Relaxed structures: Na2FeCoF6

One point defect at a time was put into Na2FeCoF6: F vacancy (next to 1 Co, 1 Fe and 2 Na); F vacancy (next to 2 Co); Na vacancy. The perfect cell has 30 atoms. Its lattice was held, and the atoms relaxed.

Na2FeCoF6 (C2/m), spin-polarized, relaxed in LDA (VASP):
{"group": "C2/m", "cell": {"a": 10.045, "b": 2.886, "c": 7.286, "beta": 90.66}, "sites": [["Co", "2a", 0, 0, 0], ["F", "4i", 0.0761, 0, 0.2546], ["F", "4i", 0.1347, 0.5, 0.9444], ["F", "4i", 0.1366, 0.5, 0.5686], ["Fe", "2c", 0, 0, 0.5], ["Na", "4i", 0.2469, 0.5, 0.24]]}

A neutral F vacancy (next to 1 Co, 1 Fe and 2 Na) in Na2FeCoF6 (C2/m), 30-atom cell, spin-polarized, relaxed in LDA (VASP) (doubtful: the result may have an error that comes from the set-up or the analysis):
29
Lattice="5.0225 -4.3292 0.029 -5.0225 -4.3292 -0.029 -0.0419 0 -7.2857" pbc="T T T"
F 1.34 -7.296 -6.956
F 1.34 -1.362 -6.956
F 1.246 -4.329 -6.865
Na 2.522 -5.749 -5.545
Na -2.523 -4.329 -5.544
Na 2.522 -2.909 -5.545
F -0.802 -5.792 -5.441
F 4.232 -4.329 -5.385
F -0.802 -2.866 -5.441
F 1.372 -4.329 -4.11
F 1.343 -7.268 -4.032
F 1.343 -1.391 -4.032
Fe -0.022 -5.76 -3.649
Fe -0.022 -2.898 -3.649
Fe 4.987 -4.329 -3.516
F -1.41 -4.329 -3.156
F -1.37 -7.222 -3.116
F -1.37 -1.436 -3.116
Na -2.508 -5.787 -1.757
F 0.742 -5.812 -1.846
Na -2.508 -2.871 -1.757
F 0.742 -2.847 -1.846
Na 2.408 -4.329 -1.747
F -1.387 -7.268 -0.439
F -1.297 -4.329 -0.419
F -1.387 -1.391 -0.439
Co -0.001 0 -0.142
Co -0.002 -5.847 -0.001
Co -0.002 -2.812 -0.001

A neutral F vacancy (next to 2 Co) in Na2FeCoF6 (C2/m), 30-atom cell, spin-polarized, relaxed in LDA (VASP) (doubtful: the result may have an error that comes from the set-up or the analysis):
29
Lattice="5.0225 -4.3292 0.029 -5.0225 -4.3292 -0.029 -0.0419 0 -7.2857" pbc="T T T"
Co 4.964 -4.329 -7.249
F 1.193 -7.027 -6.861
F 1.193 -1.631 -6.861
Na -2.649 -4.329 -5.576
Na 2.635 -5.861 -5.484
F -0.785 -5.642 -5.479
F -0.785 -3.017 -5.479
Na 2.635 -2.798 -5.484
F 4.265 -4.329 -5.405
F 1.519 -4.329 -4.293
F 1.29 -7.135 -4.079
F 1.29 -1.524 -4.079
Fe -4.999 -4.329 -3.663
Fe -0.002 -5.527 -3.645
Fe -0.002 -3.131 -3.645
F -1.277 -7.137 -3.203
F -1.277 -1.521 -3.203
F -1.539 -4.329 -3.114
F 0.796 -5.636 -1.802
F -4.29 -4.329 -1.837
Na 2.642 -4.329 -1.844
F 0.796 -3.023 -1.802
Na -2.611 -5.829 -1.745
Na -2.611 -2.829 -1.745
F -1.362 -7.211 -0.388
F -1.592 -4.329 -0.402
F -1.362 -1.448 -0.388
Co 0.003 -5.459 -0.007
Co 0.003 -3.2 -0.007

A neutral Na vacancy in Na2FeCoF6 (C2/m), 30-atom cell, spin-polarized, relaxed in LDA (VASP):
29
Lattice="5.0225 -4.3292 0.029 -5.0225 -4.3292 -0.029 -0.0419 0 -7.2857" pbc="T T T"
Co -0.026 -5.605 -7.28
Co -0.026 -3.057 -7.279
F 1.232 -7.143 -6.871
F 1.231 -1.518 -6.87
F 1.402 -4.332 -6.809
Na -2.64 -4.331 -5.561
Na 2.591 -5.798 -5.529
Na 2.589 -2.865 -5.529
F -0.8 -5.666 -5.432
F 4.312 -4.331 -5.425
F -0.8 -2.997 -5.431
F 1.405 -4.332 -4.218
F 1.256 -7.195 -4.088
F 1.257 -1.465 -4.087
Fe 0.001 -5.638 -3.645
Fe 0.001 -3.023 -3.644
Fe 4.933 -4.331 -3.538
F -1.315 -7.147 -3.272
F -1.316 -1.515 -3.271
F -1.46 -4.333 -3.148
F -4.214 -4.33 -1.855
Na -2.581 -5.98 -1.758
F 0.629 -5.706 -1.847
F 0.63 -2.957 -1.846
Na -2.579 -2.682 -1.756
F -1.475 -4.331 -0.406
F -1.232 -7.109 -0.342
F -1.231 -1.553 -0.341
Co 4.992 -4.33 -0.018
